Magnetic moments of La3Ni3Si7 (Amm2)

The starting structure is Materials Project mp-1223126.

VASP relaxed the atoms and the lattice in PBE, with PBE PAW potentials (Si, Ni_pv, La), a 520 eV cutoff, Gaussian smearing of 0.1 eV and 6×6×6 k-points along the computed cell's own vectors. The spins are collinear and spin–orbit coupling is left out, so no moment has an orbital part. An atom's moment is the part within a sphere round it, so the atoms' moments needn't add up to the cell's.

Computing times, on virtual CPUs of a shared server
Method | k-points | Work | Runs | Total CPU time
PBE (VASP) | 6×6×6 | 1 cell of 13 atoms, relaxed | 6 | 8.2 h
A total includes any relaxation, mostly from another method's geometry, and further runs for band edges, spin states, other properties or references, whose cells and meshes can differ.

The PBE formation energy is against the pure elements, each relaxed by the same method, and has no fitted corrections. In a test on known compounds, such values lay typically 0.05 eV per atom from measured enthalpies, and over 0.18 in one case of ten. It doesn't show whether the crystal is stable against other compounds.

The crystal is orthorhombic, Amm2 (No. 38), with a = 4.225 Å, b = 4.134 Å, c = 26.213 Å. These and the sites are of the conventional cell, and the computed one has 13 atoms.

Element | Site | Position | Spin moment in PBE (μB)
Si | 2a | 0, 0, 0.5935 | 0.00
Si | 2a | 0, 0, 0.4085 | 0.00
Si | 2a | 0, 0, 0.7770 | 0.00
Si | 2a | 0, 0, 0.2247 | 0.00
Si | 2b | 1/2, 0, 0.9085 | 0.00
Si | 2b | 1/2, 0, 0.0946 | 0.00
Si | 2b | 1/2, 0, 0.5378 | 0.00
Ni | 2a | 0, 0, 0.8664 | 0.00
Ni | 2a | 0, 0, 0.1328 | 0.00
Ni | 2b | 1/2, 0, 0.4509 | 0.00
La | 2a | 0, 0, 0.0005 | 0.00
La | 2b | 1/2, 0, 0.6864 | 0.00
La | 2b | 1/2, 0, 0.3185 | 0.00

Property | Method and value
Net spin moment of the 13-atom cell | PBE gives 0.00 μB
Formation energy | PBE gives −0.764 eV/atom
Volume | PBE gives 17.61 Å³ per atom

In PBE the state given has no atom with a moment of 0.1 μB or more, and no gap or one of under 0.1 eV. Its spins started with sizes of 1.5 μB on Ni. The crystal was first relaxed from a start with parallel spins, and two other patterns of signs were then tried at that geometry. Both ended with much the same moments as the first. An order that wasn't tried may lie lower. The relaxation kept the symmetry of the atoms and their starting spins. Any distortions of under 0.02 Å were then averaged out.